Relaxed structures: WTi2Si2C5

The amount of N in WTi2Si2C5 was varied, by putting it in place of one C atom (site 5 of 5) in cells of 40 and 10 atoms. In each cell the atoms and the lattice relaxed.

WTi2Si2C5 (R3m), relaxed in SCAN (VASP):
{"group": "R3m", "cell": {"a": 3.174, "c": 40.914}, "sites": [["C", "3a", 0, 0, 0.198], ["C", "3a", 0, 0, 0.3998], ["C", "3a", 0, 0, 0.601], ["C", "3a", 0, 0, 0.8041], ["C", "3a", 0, 0, 0.9949], ["Si", "3a", 0, 0, 0.1522], ["Si", "3a", 0, 0, 0.9487], ["Ti", "3a", 0, 0, 0.3481], ["Ti", "3a", 0, 0, 0.5504], ["W", "3a", 0, 0, 0.753]]}

N substituting for C (site 5 of 5) in WTi2Si2C5 (R3m), 5% N, relaxed in r2SCAN (our DFT code):
{"group": "R3m", "cell": {"a": 6.332, "c": 41.007}, "sites": [["C", "3a", 0, 0, 0.1006], ["C", "3a", 0, 0, 0.3034], ["C", "3a", 0, 0, 0.4962], ["C", "3a", 0, 0, 0.6983], ["C", "9b", 0.001, 0.5005, 0.1014], ["C", "9b", 0.0011, 0.5005, 0.3042], ["C", "9b", 0.1673, 0.3346, 0.0312], ["C", "9b", 0.1704, 0.3408, 0.828], ["C", "9b", 0.1728, 0.3455, 0.2349], ["N", "3a", 0, 0, 0.8919], ["Si", "3a", 0, 0, 0.4495], ["Si", "3a", 0, 0, 0.6524], ["Si", "9b", 0.0003, 0.5002, 0.6519], ["Si", "9b", 0.1672, 0.3344, 0.782], ["Ti", "3a", 0, 0, 0.0502], ["Ti", "3a", 0, 0, 0.8453], ["Ti", "9b", 0.001, 0.5005, 0.0508], ["Ti", "9b", 0.0033, 0.5017, 0.8492], ["W", "3a", 0, 0, 0.2515], ["W", "9b", 0.179, 0.358, 0.5868]]}

N substituting for C (site 5 of 5) in WTi2Si2C5 (R3m), 5% N, relaxed in PBEsol (our DFT code):
{"group": "R3m", "cell": {"a": 6.305, "c": 40.893}, "sites": [["C", "3a", 0, 0, 0.3015], ["C", "3a", 0, 0, 0.5037], ["C", "3a", 0, 0, 0.697], ["C", "3a", 0, 0, 0.8995], ["C", "9b", 0.0014, 0.5007, 0.3022], ["C", "9b", 0.0079, 0.5039, 0.5053], ["C", "9b", 0.0132, 0.5066, 0.0985], ["C", "9b", 0.1672, 0.3345, 0.232], ["C", "9b", 0.1673, 0.3346, 0.0293], ["N", "3a", 0, 0, 0.1078], ["Si", "3a", 0, 0, 0.3476], ["Si", "3a", 0, 0, 0.5504], ["Si", "9b", 0.0009, 0.5005, 0.5514], ["Si", "9b", 0.1668, 0.3336, 0.6815], ["Ti", "3a", 0, 0, 0.1544], ["Ti", "3a", 0, 0, 0.9497], ["Ti", "9b", 0.1672, 0.3345, 0.2824], ["Ti", "9b", 0.1683, 0.3366, 0.484], ["W", "3a", 0, 0, 0.7486], ["W", "9b", 0.0241, 0.512, 0.7466]]}

N substituting for C (site 5 of 5) in WTi2Si2C5 (R3m), 20% N, relaxed in r2SCAN (our DFT code):
10
Lattice="-1.569 2.7175 0 -1.569 -2.7175 0 0 -1.8117 13.7329" pbc="T T T"
Ti -1.569 -0.906 0.616
N -1.569 -0.906 2.604
W -1.569 0.906 3.581
C -1.569 0.906 5.667
Si -1.569 -2.718 6.282
C -1.569 -2.718 8.165
Ti -1.569 -0.906 8.964
C -1.569 -0.906 11.051
Si -1.569 0.906 11.634
C -1.569 0.906 13.534

N substituting for C (site 5 of 5) in WTi2Si2C5 (R3m), 20% N, relaxed in PBEsol (our DFT code):
10
Lattice="-1.5619 2.7053 0 -1.5619 -2.7053 0 0 -1.8035 13.7063" pbc="T T T"
Ti -1.562 -0.902 0.623
N -1.562 -0.902 2.603
W -1.562 0.902 3.571
C -1.562 0.902 5.645
Si -1.562 -2.705 6.269
C -1.562 -2.705 8.15
Ti -1.562 -0.902 8.952
C -1.562 -0.902 11.025
Si -1.562 0.902 11.609
C -1.562 0.902 13.51

N substituting for C (site 5 of 5) in WTi2Si2C5 (R3m), 20% N, relaxed in SCAN (VASP):
10
Lattice="-1.567 2.7142 0 -1.567 -2.7142 0 0 -1.8094 13.7227" pbc="T T T"
Ti -1.567 -0.905 0.621
N -1.567 -0.905 2.611
W -1.567 0.905 3.588
C -1.567 0.905 5.668
Si -1.567 -2.714 6.28
C -1.567 -2.714 8.155
Ti -1.567 -0.905 8.949
C -1.567 -0.905 11.035
Si -1.567 0.905 11.618
C -1.567 0.905 13.518
